Relaxed structures: Ta2Cu3

In Ta2Cu3, one Cu atom in 15 (next to 8 Cu and 4 Ta) was replaced by Ni or Zn. All runs used one cell of 25 atoms, in which the atoms and the lattice relaxed.

Ni substituting for Cu (next to 8 Cu and 4 Ta) in Ta2Cu3 (I4/mmm), 1 in 15, relaxed in r2SCAN (VASP):
{"group": "I4", "cell": {"a": 6.187, "c": 18.44}, "sites": [["Cu", "2a", 0, 0, 0.4001], ["Cu", "2a", 0, 0, 0.6085], ["Cu", "8c", 0.0983, 0.2963, 0.1089], ["Cu", "8c", 0.1001, 0.3, 0.8997], ["Cu", "8c", 0.1009, 0.2996, 0.6911], ["Ni", "2a", 0, 0, 0.1957], ["Ta", "2a", 0, 0, 0.0039], ["Ta", "2a", 0, 0, 0.7958], ["Ta", "8c", 0.0984, 0.299, 0.295], ["Ta", "8c", 0.0994, 0.3002, 0.5044]]}

Ni substituting for Cu (next to 8 Cu and 4 Ta) in Ta2Cu3 (I4/mmm), 1 in 15, relaxed in PBEsol (VASP):
{"group": "I4", "cell": {"a": 6.143, "c": 18.395}, "sites": [["Cu", "2a", 0, 0, 0.4], ["Cu", "2a", 0, 0, 0.6081], ["Cu", "8c", 0.0983, 0.2963, 0.1085], ["Cu", "8c", 0.1001, 0.3003, 0.8997], ["Cu", "8c", 0.101, 0.2999, 0.6915], ["Ni", "2a", 0, 0, 0.1961], ["Ta", "2a", 0, 0, 0.0037], ["Ta", "2a", 0, 0, 0.796], ["Ta", "8c", 0.0989, 0.2989, 0.2952], ["Ta", "8c", 0.0995, 0.3002, 0.5042]]}

Zn substituting for Cu (next to 8 Cu and 4 Ta) in Ta2Cu3 (I4/mmm), 1 in 15, relaxed in r2SCAN (VASP):
{"group": "I4", "cell": {"a": 6.208, "c": 18.488}, "sites": [["Cu", "2a", 0, 0, 0.4002], ["Cu", "2a", 0, 0, 0.6084], ["Cu", "8c", 0.0994, 0.299, 0.9002], ["Cu", "8c", 0.1001, 0.2999, 0.6922], ["Cu", "8c", 0.1016, 0.3049, 0.1077], ["Ta", "2a", 0, 0, 0.0051], ["Ta", "2a", 0, 0, 0.7954], ["Ta", "8c", 0.1007, 0.2997, 0.5038], ["Ta", "8c", 0.1013, 0.3006, 0.2967], ["Zn", "2a", 0, 0, 0.1885]]}

Zn substituting for Cu (next to 8 Cu and 4 Ta) in Ta2Cu3 (I4/mmm), 1 in 15, relaxed in PBEsol (VASP):
{"group": "I4", "cell": {"a": 6.167, "c": 18.414}, "sites": [["Cu", "2a", 0, 0, 0.4002], ["Cu", "2a", 0, 0, 0.6079], ["Cu", "8c", 0.0993, 0.299, 0.9003], ["Cu", "8c", 0.0999, 0.2997, 0.6926], ["Cu", "8c", 0.1016, 0.3048, 0.1074], ["Ta", "2a", 0, 0, 0.0049], ["Ta", "2a", 0, 0, 0.7958], ["Ta", "8c", 0.1007, 0.2998, 0.5036], ["Ta", "8c", 0.101, 0.3006, 0.2968], ["Zn", "2a", 0, 0, 0.1886]]}
